Relaxed structures: BN

One point defect at a time was put into BN: B vacancy; N vacancy; O interstitial. The perfect cell has 50 atoms. Its lattice was held, and the atoms relaxed.

A neutral B vacancy in BN (R3m), 50-atom cell, spin-polarized, relaxed in r2SCAN+rVV10:
{"group": "R3m", "cell": {"a": 12.501, "c": 9.759}, "sites": [["B", "9b", 0.0665, 0.133, 0.3319], ["B", "9b", 0.0667, 0.5334, 0.3341], ["B", "9b", 0.1333, 0.0667, 0.6694], ["B", "9b", 0.2003, 0.4006, 0.9986], ["B", "18c", 0.0001, 0.4002, 0.9999], ["B", "18c", 0.0009, 0.2, 0.9988], ["N", "3a", 0, 0, 0.3331], ["N", "9b", 0.0655, 0.5327, 0.6649], ["N", "9b", 0.0667, 0.1334, 0.6683], ["N", "9b", 0.1395, 0.0698, 0.9976], ["N", "9b", 0.2, 0.4, 0.3338], ["N", "18c", 0.0002, 0.1999, 0.332], ["N", "18c", 0.0003, 0.3999, 0.333]]}

A neutral B vacancy in BN (R3m), 50-atom cell, spin-polarized, relaxed in rVV10:
{"group": "R3m", "cell": {"a": 12.581, "c": 9.939}, "sites": [["B", "9b", 0.0665, 0.1331, 0.3319], ["B", "9b", 0.0668, 0.5334, 0.334], ["B", "9b", 0.1333, 0.0667, 0.6692], ["B", "9b", 0.2002, 0.4005, 0.9987], ["B", "18c", 0.0001, 0.4002, 0], ["B", "18c", 0.0007, 0.1998, 0.9989], ["N", "3a", 0, 0, 0.3328], ["N", "9b", 0.0656, 0.5328, 0.6651], ["N", "9b", 0.0667, 0.1333, 0.6681], ["N", "9b", 0.1403, 0.0701, 0.9977], ["N", "9b", 0.2, 0.4001, 0.3337], ["N", "18c", 0.0002, 0.1999, 0.332], ["N", "18c", 0.0006, 0.4, 0.333]]}

A neutral N vacancy in BN (R3m), 50-atom cell, spin-polarized, relaxed in r2SCAN+rVV10:
{"group": "R3m", "cell": {"a": 12.501, "c": 9.759}, "sites": [["B", "3a", 0, 0, 0.8002], ["B", "9b", 0.0614, 0.1227, 0.1325], ["B", "9b", 0.0665, 0.5333, 0.1338], ["B", "9b", 0.1339, 0.0669, 0.4681], ["B", "9b", 0.2, 0.4, 0.799], ["B", "18c", 0.0001, 0.2002, 0.7991], ["B", "18c", 0.0029, 0.4024, 0.7997], ["N", "9b", 0.0665, 0.5332, 0.4655], ["N", "9b", 0.0668, 0.1335, 0.4686], ["N", "9b", 0.1336, 0.0668, 0.7982], ["N", "9b", 0.1992, 0.3985, 0.1333], ["N", "18c", 0.0001, 0.3988, 0.1326], ["N", "18c", 0.1385, 0.4708, 0.7989]]}

A neutral N vacancy in BN (R3m), 50-atom cell, spin-polarized, relaxed in rVV10:
{"group": "R3m", "cell": {"a": 12.581, "c": 9.939}, "sites": [["B", "3a", 0, 0, 0.6005], ["B", "9b", 0.0618, 0.1236, 0.9324], ["B", "9b", 0.0665, 0.5333, 0.9337], ["B", "9b", 0.1339, 0.0669, 0.2679], ["B", "9b", 0.2, 0.4, 0.599], ["B", "18c", 0.0001, 0.2002, 0.5992], ["B", "18c", 0.0028, 0.4023, 0.5996], ["N", "9b", 0.0664, 0.5332, 0.2655], ["N", "9b", 0.0667, 0.1335, 0.2683], ["N", "9b", 0.1336, 0.0668, 0.5986], ["N", "9b", 0.1993, 0.3985, 0.9332], ["N", "18c", 0.0001, 0.3988, 0.9326], ["N", "18c", 0.1383, 0.4707, 0.5988]]}

A neutral O interstitial in BN (R3m), 50-atom cell, relaxed in r2SCAN+rVV10:
51
Lattice="-6.2506 3.6088 -3.2529 0 7.2176 3.2529 6.2506 3.6088 -3.2529" pbc="T T T"
O -0.437 8.396 -4.448
N 4.996 4.315 -3.481
N -4.995 4.318 -3.407
B -1.281 7.908 -3.356
N 2.503 4.317 -3.286
N -3.755 6.48 -3.252
N 3.757 6.481 -3.288
N 0.002 12.986 -3.288
B -1.251 3.596 -3.233
N -2.501 4.312 -3.234
N 0.003 4.316 -3.21
B -2.503 5.754 -3.206
B -0.011 5.758 -3.171
B 2.509 5.757 -3.247
N 1.258 6.48 -3.152
B -3.758 7.928 -3.206
B 3.773 7.92 -3.241
B -2.508 10.083 -3.171
B 2.512 10.099 -3.178
N -1.249 10.822 -3.152
B -1.249 12.267 -3.247
B 1.256 12.279 -3.241
N -1.26 6.456 -3.149
B 1.317 7.902 -3.085
N 2.524 8.648 -3.145
N -2.528 8.653 -3.149
B 0.013 10.162 -3.085
N 1.262 10.834 -3.145
N 0.05 8.677 -3.03
N 0.003 2.879 -0.154
B -1.243 2.151 -0.143
B 1.252 2.153 -0.113
B 0.004 4.314 -0.056
B -3.751 10.819 -0.056
B 3.754 10.816 -0.107
N -1.243 5.04 -0.017
N 1.245 5.041 0.019
B -1.246 6.483 -0.012
B 1.25 6.482 0.02
N -2.498 7.206 0.009
N 0.001 7.206 -0.009
N 2.5 7.208 0.043
B 0 8.648 -0.002
B 2.503 8.649 0.003
B -2.498 8.652 -0.012
N -3.746 9.376 -0.017
N -1.248 9.37 -0.009
N 1.251 9.37 -0.015
N 3.751 9.373 -0.034
B 1.252 10.815 0.003
B 0.002 7.212 3.109

A neutral O interstitial in BN (R3m), 50-atom cell, relaxed in rVV10:
51
Lattice="-6.2907 3.632 -3.3129 0 7.2639 3.3129 6.2907 3.632 -3.3129" pbc="T T T"
O -0.459 8.438 -4.554
N -5.026 4.346 -3.467
N 5.029 4.343 -3.538
N 3.782 6.523 -3.351
B -1.29 7.959 -3.425
N 0.003 13.069 -3.351
B -1.258 3.619 -3.29
N -2.517 4.339 -3.292
N 0.003 4.343 -3.264
N 2.52 4.345 -3.344
B -2.518 5.791 -3.264
B 2.526 5.794 -3.306
N -3.779 6.522 -3.312
B -3.782 7.979 -3.264
B 3.797 7.972 -3.3
B -1.257 12.346 -3.306
B 1.265 12.358 -3.3
B -0.011 5.795 -3.228
N -1.267 6.497 -3.208
N 1.268 6.522 -3.21
B 1.325 7.953 -3.153
N -2.545 8.71 -3.208
N 2.54 8.703 -3.204
B -2.524 10.148 -3.228
B 0.013 10.226 -3.153
B 2.529 10.164 -3.237
N -1.256 10.892 -3.21
N 1.27 10.904 -3.204
N 0.051 8.733 -3.111
N 0.004 2.898 -0.154
B -1.25 2.166 -0.145
B 1.261 2.168 -0.113
B 0.005 4.342 -0.055
B -3.775 10.888 -0.055
B 3.778 10.885 -0.106
N -1.251 5.073 -0.015
N 1.253 5.074 0.021
B -1.254 6.524 -0.01
B 1.258 6.524 0.023
N -2.515 7.252 0.012
N 0.001 7.253 -0.007
N 2.516 7.255 0.048
B -2.514 8.707 -0.01
B 0 8.704 -0.001
B 2.519 8.705 0.007
N -3.77 9.436 -0.015
N -1.256 9.43 -0.007
N 1.259 9.431 -0.011
N 3.776 9.433 -0.031
B 1.261 10.884 0.007
B 0.004 7.258 3.168
